Ba2Si3Ge (C222)

Ba2Si3Ge was built from BaGe2 (I41/amd) by replacing 75% of the Ge by Si in an ordered pattern, then rearranging the Si and Ge atoms into a pattern of space group C222.

How was it computed?
VASP relaxed the cell in PBEsol, with PBE PAW potentials (Si, Ge_d, Ba_sv), a 500 eV cutoff, Gaussian smearing of 0.1 eV. A copy was also relaxed with the machine-learned potential SevenNet-0.

Computing times, on virtual CPUs of a shared server
Method | k-points | One run
PBEsol (VASP) | 5×5×5 | not given
r2SCAN (GPAW) | 5×5×5 | 3 min on 6 CPUs
SevenNet-0 | n/a | under 1 s on 1 CPU
One run is the wall time to compute the 12-atom cell from scratch, at fixed geometry with those k-points, plus any analysis of its bands, orbitals and charges, which differs between methods.

The density of states is a broadened average over interpolated bands, and can be 20% or more from the value at the Fermi level itself. The k-mesh alone can make changes of about 3% in the density of states, so its trend here is hardly resolved.

Where are the atoms?
The crystal is orthorhombic (C222). Its primitive cell in fractional coordinates:
a, b, c = 6.559, 6.564, 7.827 Å; α, β, γ = 90°, 114.77°, 90°
Si 0.9244 0.2577 0.3358
Si 0.4114 0.7423 0.3358
Si 0.917 0.5 0.8341
Si 0.0756 0.2577 0.6642
Si 0.5886 0.7423 0.6642
Si 0.083 0.5 0.1659
Ge 0.4139 0 0.8279
Ge 0.5861 0 0.1721
Ba 0 0 0
Ba 0.5 0.5 0
Ba 0.5 0.2477 0.5
Ba 0 0.7523 0.5

What does the calculation predict?
Method | Formation energy (eV/atom) | Volume per atom (Å³) | Density of states within 0.4 eV of E_F (states/eV per atom)
PBEsol | −0.422 | 25.50 | 0.33
SevenNet-0 | −0.437 | 26.87 | n/a

It has no band gap in PBEsol.

What is known of its stability?
At 0 K, SevenNet-0 finds almost no stiffness against one strain.